Relaxed structures: InSb

One point defect at a time was put into InSb: Sb-on-In antisite; Sb vacancy; Li interstitial. The perfect cell has 32 atoms. Its lattice was held, and the atoms relaxed.

A neutral Sb-on-In antisite in InSb (F-43m), 32-atom cell, spin-polarized, relaxed in r2SCAN (VASP):
{"group": "I-43m", "cell": {"a": 13.113}, "sites": [["In", "6b", 0, 0, 0.5], ["In", "24g", 0.0006, 0.2518, 0.2518], ["Sb", "2a", 0, 0, 0], ["Sb", "8c", 0.1307, 0.1307, 0.8693], ["Sb", "24g", 0.1242, 0.1242, 0.3748]]}

A neutral Sb-on-In antisite in InSb (F-43m), 32-atom cell, spin-polarized, relaxed in PBEsol (VASP) (doubtful):
{"group": "I-43m", "cell": {"a": 13.041}, "sites": [["In", "6b", 0, 0, 0.5], ["In", "24g", 0.0023, 0.2514, 0.2514], ["Sb", "2a", 0, 0, 0], ["Sb", "8c", 0.1289, 0.1289, 0.8711], ["Sb", "24g", 0.1244, 0.3752, 0.6248]]}

A neutral Li interstitial in InSb (F-43m), 32-atom cell, relaxed in r2SCAN (VASP):
{"group": "I-43m", "cell": {"a": 13.113}, "sites": [["In", "8c", 0.2475, 0.2475, 0.7525], ["In", "12d", 0, 0.25, 0.5], ["In", "12e", 0, 0, 0.2527], ["Li", "2a", 0, 0, 0], ["Sb", "8c", 0.1263, 0.1263, 0.1263], ["Sb", "24g", 0.124, 0.3749, 0.3749]]}

A neutral Li interstitial in InSb (F-43m), 32-atom cell, relaxed in PBEsol (VASP):
{"group": "I-43m", "cell": {"a": 13.041}, "sites": [["In", "8c", 0.2472, 0.2472, 0.7528], ["In", "12d", 0, 0.25, 0.5], ["In", "12e", 0, 0, 0.2522], ["Li", "2a", 0, 0, 0], ["Sb", "8c", 0.1267, 0.1267, 0.1267], ["Sb", "24g", 0.124, 0.375, 0.375]]}

A neutral Li interstitial in InSb (F-43m), 32-atom cell, relaxed in revTPSS (VASP):
{"group": "I-43m", "cell": {"a": 13.101}, "sites": [["In", "8c", 0.2472, 0.2472, 0.7528], ["In", "12d", 0, 0.25, 0.5], ["In", "12e", 0, 0, 0.2522], ["Li", "2a", 0, 0, 0], ["Sb", "8c", 0.1266, 0.1266, 0.1266], ["Sb", "24g", 0.124, 0.375, 0.375]]}
